Relaxed structures: Zr3WN6

In Zr3WN6, every Zr atom was replaced by Ti, Sn or Hf. Each began in the structure of Zr3WN6, and the atoms and the lattice relaxed within its symmetry.

Ti3WN6 (Cmc21), relaxed in PBEsol (Quantum ESPRESSO):
{"group": "Cmc2_1", "cell": {"a": 7.97, "b": 10.631, "c": 4.992}, "sites": [["N", "4a", 0, 0.3003, 0.7911], ["N", "4a", 0, 0.451, 0.2605], ["N", "8b", 0.1629, 0.0338, 0.7254], ["N", "8b", 0.1692, 0.2069, 0.2386], ["Ti", "4a", 0, 0.0855, 0.0245], ["Ti", "8b", 0.189, 0.418, 0.9309], ["W", "4a", 0, 0.2879, 0.4152]]}

Sn3WN6 (Cmc21), relaxed in PBEsol (Quantum ESPRESSO):
{"group": "Cmc2_1", "cell": {"a": 8.753, "b": 10.448, "c": 5.582}, "sites": [["N", "4a", 0, 0.2679, 0.7449], ["N", "4a", 0, 0.4831, 0.0146], ["N", "8b", 0.1622, 0.0125, 0.1466], ["N", "8b", 0.1721, 0.2833, 0.2775], ["Sn", "4a", 0, 0.0805, 0.8856], ["Sn", "8b", 0.2099, 0.3813, 0.9263], ["W", "4a", 0, 0.3404, 0.435]]}

Hf3WN6 (Cmc21), relaxed in PBEsol (Quantum ESPRESSO):
{"group": "Cmc2_1", "cell": {"a": 8.47, "b": 10.728, "c": 5.256}, "sites": [["Hf", "4a", 0, 0.0942, 0.9977], ["Hf", "8b", 0.1942, 0.4045, 0.9429], ["N", "4a", 0, 0.2859, 0.7768], ["N", "4a", 0, 0.4592, 0.2798], ["N", "8b", 0.1618, 0.0208, 0.7211], ["N", "8b", 0.1653, 0.2291, 0.2404], ["W", "4a", 0, 0.2979, 0.4179]]}

Ti3WN6 (Cmc21), held on the lattice of Zr3WN6, relaxed in r2SCAN (VASP):
{"group": "Cmc2_1", "cell": {"a": 8.597, "b": 10.938, "c": 5.326}, "sites": [["N", "4a", 0, 0.321, 0.7562], ["N", "4a", 0, 0.4419, 0.2345], ["N", "8b", 0.1603, 0.2007, 0.2661], ["N", "8b", 0.1671, 0.03, 0.725], ["Ti", "4a", 0, 0.0756, 0.0701], ["Ti", "8b", 0.1931, 0.4202, 0.9156], ["W", "4a", 0, 0.2906, 0.4067]]}

Ti3WN6 (Cmc21), held on the lattice of Zr3WN6, relaxed in PBEsol (Quantum ESPRESSO):
{"group": "Cmc2_1", "cell": {"a": 8.531, "b": 10.83, "c": 5.294}, "sites": [["N", "4a", 0, 0.3206, 0.7581], ["N", "4a", 0, 0.4437, 0.2353], ["N", "8b", 0.1611, 0.2007, 0.2641], ["N", "8b", 0.1669, 0.0308, 0.7255], ["Ti", "4a", 0, 0.0749, 0.0688], ["Ti", "8b", 0.1917, 0.4211, 0.9165], ["W", "4a", 0, 0.2902, 0.4065]]}
